Computed properties of W4GaAlC2 (P-6m2)

W4GaAlC2 was built from Cr4GaAlC2 (P-6m2; itself made from Cr2AlC by substitution) by replacing Cr by W.

Method
GPAW relaxed the cell in PBEsol, with GPAW's PBE PAW data sets, plane waves to 550 eV, Gaussian smearing of 0.1 eV. A copy was also relaxed with the machine-learned potential MACE-MPA-0.

Computing times, on virtual CPUs of a shared server
Method | k-points | One run
PBEsol (GPAW) | 14×14×3 | 2.8 min on 2 CPUs
SCAN (VASP) | 14×14×3 | not given
MACE-MPA-0 | n/a | under 1 s on 1 CPU
One run is the wall time to compute the 8-atom cell from scratch, at fixed geometry with those k-points, plus any analysis of its bands, orbitals and charges, which differs between methods.

The density of states is a broadened average over interpolated bands, and can be 20% or more from the value at the Fermi level itself. The formation energy's elemental references include diamond-cubic C.

Properties
Method | Formation energy (eV/atom) | Volume per atom (Å³) | Bulk modulus (GPa) | Density of states at E_F (states/eV per atom)
PBEsol | −0.006 | 13.10 | n/a | 0.56
MACE-MPA-0 | 0.000 | 13.16 | 217 | n/a

It has no band gap in PBEsol, and the states at the Fermi level are mainly W d.

Stability
At 0 K, MACE-MPA-0 finds no imaginary vibration in a supercell of 32 atoms.

Structure
data_W4GaAlC2
_symmetry_space_group_name_H-M 'P-6m2'
_symmetry_Int_Tables_number 187
_cell_length_a 3.001
_cell_length_b 3.001
_cell_length_c 13.434
_cell_angle_alpha 90
_cell_angle_beta 90
_cell_angle_gamma 120
loop_
_atom_site_label
_atom_site_fract_x
_atom_site_fract_y
_atom_site_fract_z
C1 0 0 0.2511
Al1 0.6667 0.3333 0
W1 0.3333 0.6667 0.1611
W2 0.6667 0.3333 0.3411
Ga1 0.3333 0.6667 0.5